Trigonal SnTi3C2Ge2 from first principles

SnTi3C2Ge2 was built from SnSi3C2Ge2 (P3m1; itself made from SiC by substitution) by replacing Si by Ti.

How was it computed?
We optimised the atoms and lattice with plane-wave PBE in GPAW, keeping the symmetry. We then ran SCAN (VASP) on the result. For comparison we relaxed it with the machine-learned potential PET-OMAD-S.

Computing times, on virtual CPUs of a shared server
Method | k-points | One run
PBE (GPAW) | 12×12×3 | 3.6 min on 2 CPUs
SCAN (VASP) | 12×12×3 | not given
PET-OMAD-S | n/a | under 1 s on 1 CPU
One run is the wall time to compute the 8-atom cell from scratch, at fixed geometry with those k-points, plus any analysis of its bands, orbitals and charges, which differs between methods.

The cell's proportions changed by 35% as it relaxed. A machine-learned potential finds that this structure, once disturbed, distorts and gains at least 455 meV per atom. The density of states is a broadened average over interpolated bands, and can be 20% or more from the value at the Fermi level itself. The formation energy's elemental references include diamond-cubic C.

Where are the atoms?
data_SnTi3C2Ge2
_symmetry_space_group_name_H-M 'P3m1'
_symmetry_Int_Tables_number 156
_cell_length_a 3.312
_cell_length_b 3.312
_cell_length_c 14.843
_cell_angle_alpha 90
_cell_angle_beta 90
_cell_angle_gamma 120
loop_
_atom_site_label
_atom_site_fract_x
_atom_site_fract_y
_atom_site_fract_z
C1 0.6667 0.3333 0.2749
C2 0 0 0.4573
Ti1 0.6667 0.3333 0.1446
Ti2 0 0 0.3204
Ti3 0 0 0.8309
Ge1 0.3333 0.6667 0.7
Ge2 0 0 0.0026
Sn1 0.3333 0.6667 0.5173

What does the calculation predict?
Property | Method and value
Formation energy (eV/atom) | PBE gives 0.209, PET-OMAD-S gives 0.237
Volume per atom (Å³) | PBE gives 17.63, PET-OMAD-S gives 17.07
Density of states at E_F (states/eV per atom) | PBE gives 0.50, SCAN gives 0.42

It has no band gap in PBE, and the states at the Fermi level are mainly Ti d.

What is known of its stability?
At 0 K, PET-OMAD-S finds it unstable, with imaginary vibration at the zone centre (down to 90i cm⁻¹). In PBE it is unstable against its elements.